Relaxed structures: TbTlS2

In TbTlS2, every Tl atom was replaced by Li, Ag or In. Each began in the structure of TbTlS2, and the atoms and the lattice relaxed within its symmetry.

TbTlS2 (R-3m), spin-polarized, relaxed in PBEsol (VASP):
{"group": "R-3m", "cell": {"a": 3.97, "c": 22.071}, "sites": [["S", "6c", 0, 0, 0.2338], ["Tb", "3b", 0, 0, 0.5], ["Tl", "3a", 0, 0, 0]]}

TbLiS2 (R-3m), spin-polarized, relaxed in PBEsol (VASP):
{"group": "R-3m", "cell": {"a": 3.879, "c": 18.162}, "sites": [["Li", "3a", 0, 0, 0], ["S", "6c", 0, 0, 0.2511], ["Tb", "3b", 0, 0, 0.5]]}

TbAgS2 (R-3m), spin-polarized, unstable to distortion according to a learned potential, relaxed in PBEsol (VASP):
{"group": "R-3m", "cell": {"a": 3.993, "c": 17.591}, "sites": [["Ag", "3a", 0, 0, 0], ["S", "6c", 0, 0, 0.2497], ["Tb", "3b", 0, 0, 0.5]]}

TbAgS2 (R-3m), spin-polarized, unstable to distortion according to a learned potential, relaxed in r2SCAN (VASP):
{"group": "R-3m", "cell": {"a": 4.023, "c": 18.323}, "sites": [["Ag", "3a", 0, 0, 0], ["S", "6c", 0, 0, 0.2478], ["Tb", "3b", 0, 0, 0.5]]}
